Relaxed structures: Zr2TaRh

In Zr2TaRh, one Ta atom in 8 was replaced by Sn, Hf or W. All runs used one cell of 32 atoms, in which the atoms and the lattice relaxed.

Zr2TaRh (P4/mmm), relaxed in r2SCAN+SOC:
{"group": "P4/mmm", "cell": {"a": 3.292, "c": 6.988}, "sites": [["Rh", "1d", 0.5, 0.5, 0.5], ["Ta", "1c", 0.5, 0.5, 0], ["Zr", "2g", 0, 0, 0.2653]]}

Sn substituting for Ta in Zr2TaRh (P4/mmm), 1 in 8, relaxed in r2SCAN:
{"group": "I4/mmm", "cell": {"a": 9.299, "c": 14.064}, "sites": [["Rh", "4d", 0, 0.5, 0.25], ["Rh", "4e", 0, 0, 0.2576], ["Rh", "8f", 0.25, 0.25, 0.25], ["Sn", "2a", 0, 0, 0], ["Ta", "2b", 0, 0, 0.5], ["Ta", "4c", 0, 0.5, 0], ["Ta", "8h", 0.2471, 0.2471, 0], ["Zr", "16n", 0, 0.2493, 0.37], ["Zr", "16n", 0, 0.2505, 0.1356]]}

Sn substituting for Ta in Zr2TaRh (P4/mmm), 1 in 8, relaxed in PBEsol:
{"group": "I4/mmm", "cell": {"a": 9.233, "c": 13.866}, "sites": [["Rh", "4d", 0, 0.5, 0.25], ["Rh", "4e", 0, 0, 0.2575], ["Rh", "8f", 0.25, 0.25, 0.25], ["Sn", "2a", 0, 0, 0], ["Ta", "2b", 0, 0, 0.5], ["Ta", "4c", 0, 0.5, 0], ["Ta", "8h", 0.2463, 0.2463, 0], ["Zr", "16n", 0, 0.2493, 0.3708], ["Zr", "16n", 0, 0.2506, 0.1358]]}

Sn substituting for Ta in Zr2TaRh (P4/mmm), 1 in 8, relaxed in r2SCAN+SOC:
{"group": "I4/mmm", "cell": {"a": 9.293, "c": 14.078}, "sites": [["Rh", "4d", 0, 0.5, 0.25], ["Rh", "4e", 0, 0, 0.2577], ["Rh", "8f", 0.25, 0.25, 0.25], ["Sn", "2a", 0, 0, 0], ["Ta", "2b", 0, 0, 0.5], ["Ta", "4c", 0, 0.5, 0], ["Ta", "8h", 0.2475, 0.2475, 0], ["Zr", "16n", 0, 0.2494, 0.3697], ["Zr", "16n", 0, 0.2505, 0.1354]]}

Hf substituting for Ta in Zr2TaRh (P4/mmm), 1 in 8, relaxed in r2SCAN:
{"group": "I4/mmm", "cell": {"a": 9.327, "c": 14.027}, "sites": [["Hf", "2a", 0, 0, 0], ["Rh", "4d", 0, 0.5, 0.25], ["Rh", "4e", 0, 0, 0.2517], ["Rh", "8f", 0.25, 0.25, 0.25], ["Ta", "2b", 0, 0, 0.5], ["Ta", "4c", 0, 0.5, 0], ["Ta", "8h", 0.2451, 0.2451, 0], ["Zr", "16n", 0, 0.249, 0.3697], ["Zr", "16n", 0, 0.2524, 0.1364]]}

Hf substituting for Ta in Zr2TaRh (P4/mmm), 1 in 8, relaxed in PBEsol:
{"group": "I4/mmm", "cell": {"a": 9.261, "c": 13.814}, "sites": [["Hf", "2a", 0, 0, 0], ["Rh", "4d", 0, 0.5, 0.25], ["Rh", "4e", 0, 0, 0.2513], ["Rh", "8f", 0.25, 0.25, 0.25], ["Ta", "2b", 0, 0, 0.5], ["Ta", "4c", 0, 0.5, 0], ["Ta", "8h", 0.2463, 0.2463, 0], ["Zr", "16n", 0, 0.2492, 0.3698], ["Zr", "16n", 0, 0.2524, 0.1356]]}

Hf substituting for Ta in Zr2TaRh (P4/mmm), 1 in 8, relaxed in r2SCAN+SOC:
{"group": "I4/mmm", "cell": {"a": 9.322, "c": 14.034}, "sites": [["Hf", "2a", 0, 0, 0], ["Rh", "4d", 0, 0.5, 0.25], ["Rh", "4e", 0, 0, 0.2516], ["Rh", "8f", 0.25, 0.25, 0.25], ["Ta", "2b", 0, 0, 0.5], ["Ta", "4c", 0, 0.5, 0], ["Ta", "8h", 0.2453, 0.2453, 0], ["Zr", "16n", 0, 0.2491, 0.3697], ["Zr", "16n", 0, 0.2524, 0.1362]]}

W substituting for Ta in Zr2TaRh (P4/mmm), 1 in 8, relaxed in r2SCAN:
{"group": "I4/mmm", "cell": {"a": 9.331, "c": 13.859}, "sites": [["Rh", "4d", 0, 0.5, 0.25], ["Rh", "4e", 0, 0, 0.2468], ["Rh", "8f", 0.25, 0.25, 0.25], ["Ta", "2b", 0, 0, 0.5], ["Ta", "4c", 0, 0.5, 0], ["Ta", "8h", 0.2407, 0.2407, 0.5], ["W", "2a", 0, 0, 0], ["Zr", "16n", 0, 0.2472, 0.1269], ["Zr", "16n", 0, 0.2511, 0.3635]]}

W substituting for Ta in Zr2TaRh (P4/mmm), 1 in 8, relaxed in PBEsol:
{"group": "I4/mmm", "cell": {"a": 9.282, "c": 13.597}, "sites": [["Rh", "4d", 0, 0.5, 0.25], ["Rh", "4e", 0, 0, 0.2484], ["Rh", "8f", 0.25, 0.25, 0.25], ["Ta", "2b", 0, 0, 0.5], ["Ta", "4c", 0, 0.5, 0], ["Ta", "8h", 0.2443, 0.2443, 0.5], ["W", "2a", 0, 0, 0], ["Zr", "16n", 0, 0.2473, 0.1277], ["Zr", "16n", 0, 0.251, 0.3657]]}

W substituting for Ta in Zr2TaRh (P4/mmm), 1 in 8, relaxed in r2SCAN+SOC:
{"group": "I4/mmm", "cell": {"a": 9.326, "c": 13.868}, "sites": [["Rh", "4d", 0, 0.5, 0.25], ["Rh", "4e", 0, 0, 0.247], ["Rh", "8f", 0.25, 0.25, 0.25], ["Ta", "2b", 0, 0, 0.5], ["Ta", "4c", 0, 0.5, 0], ["Ta", "8h", 0.241, 0.241, 0.5], ["W", "2a", 0, 0, 0], ["Zr", "16n", 0, 0.2472, 0.127], ["Zr", "16n", 0, 0.2511, 0.3636]]}
